Crystal record: La2Co3Ge3Si2 (Ibam)

The starting structure is that of La2Rh3Ge5 (Ibam), with Rh replaced by Co, and the Ge on one of its sites replaced by Si.

Method
VASP relaxed the atoms and the lattice in PBE, with PBE PAW potentials (Si, Co, Ge_d, La), a 520 eV cutoff, Gaussian smearing of 0.1 eV and 5×5×5 k-points along the computed cell's own vectors. The spins are collinear and spin–orbit coupling is left out, so no moment has an orbital part. An atom's moment is the part within a sphere round it, so the atoms' moments needn't add up to the cell's. In a test, such moments on V to Ni lay typically 0.2 to 0.4 μB from measured ordered moments. In a test, a search of spin orders like the one below ended with antiparallel spins for three in four known antiferromagnets, and with parallel ones for seven in eight ferromagnets.

Computing times, on virtual CPUs of a shared server
Method | k-points | Work | Runs | Total CPU time
PBE (VASP) | 5×5×5 | 1 cell of 20 atoms, relaxed | 3 | 6.9 h
A total includes any relaxation, mostly from another method's geometry, and further runs for band edges, spin states, other properties or references, whose cells and meshes can differ.

The PBE formation energy is against the pure elements, each relaxed by the same method, and has no fitted corrections. In a test on known compounds, such values lay typically 0.05 eV per atom from measured enthalpies, and over 0.18 in one case of ten. It doesn't show whether the crystal is stable against other compounds.

Results
Property | Method and value
Net spin moment of the 20-atom cell | PBE gives 1.38 μB
Formation energy | PBE gives −0.634 eV/atom
Volume | PBE gives 17.04 Å³ per atom

In PBE the state given has parallel spins, and no gap or one of under 0.1 eV. Its spins started with sizes of 2.5 μB on Co. The crystal was first relaxed from a start with parallel spins, and one other pattern of signs was then tried at that geometry. The first state is the one given. The other had no atom with a moment of 0.1 μB or more, with a net moment of 0.00 μB for this cell, and lay 13 meV per atom of Co above it. An order that wasn't tried may lie lower. The relaxation kept the symmetry of the atoms and their starting spins. Any distortions of under 0.02 Å were then averaged out.

Structure
The crystal is orthorhombic (Ibam). Its 20-atom cell in fractional coordinates:
a, b, c = 8.232, 8.232, 8.232 Å; α, β, γ = 107.15°, 87.67°, 138.22°
Si 0.901 0.3498 0.2508
Si 0.401 0.1502 0.5512
Si 0.599 0.8498 0.4488
Si 0.099 0.6502 0.7492
Co 0.3642 0.3834 0.7476
Co 0.75 0.25 0.5
Co 0.8642 0.1166 0.9808
Co 0.1358 0.8834 0.0192
Co 0.6358 0.6166 0.2524
Co 0.25 0.75 0.5
Ge 0.25 0.25 0
Ge 0.75 0.75 0
Ge 0.9829 0.25 0.7329
Ge 0.5171 0.25 0.2671
Ge 0.0171 0.75 0.2671
Ge 0.4829 0.75 0.7329
La 0.6321 0.2623 0.8945
La 0.3679 0.7377 0.1055
La 0.8679 0.7623 0.6302
La 0.1321 0.2377 0.3698

Spin moments in μB, in the same order of atoms:
PBE: 0.00 0.00 0.00 0.00 0.07 0.58 0.07 0.07 0.07 0.58 0.00 0.00 0.00 0.00 0.00 0.00 0.00 0.00 0.00 0.00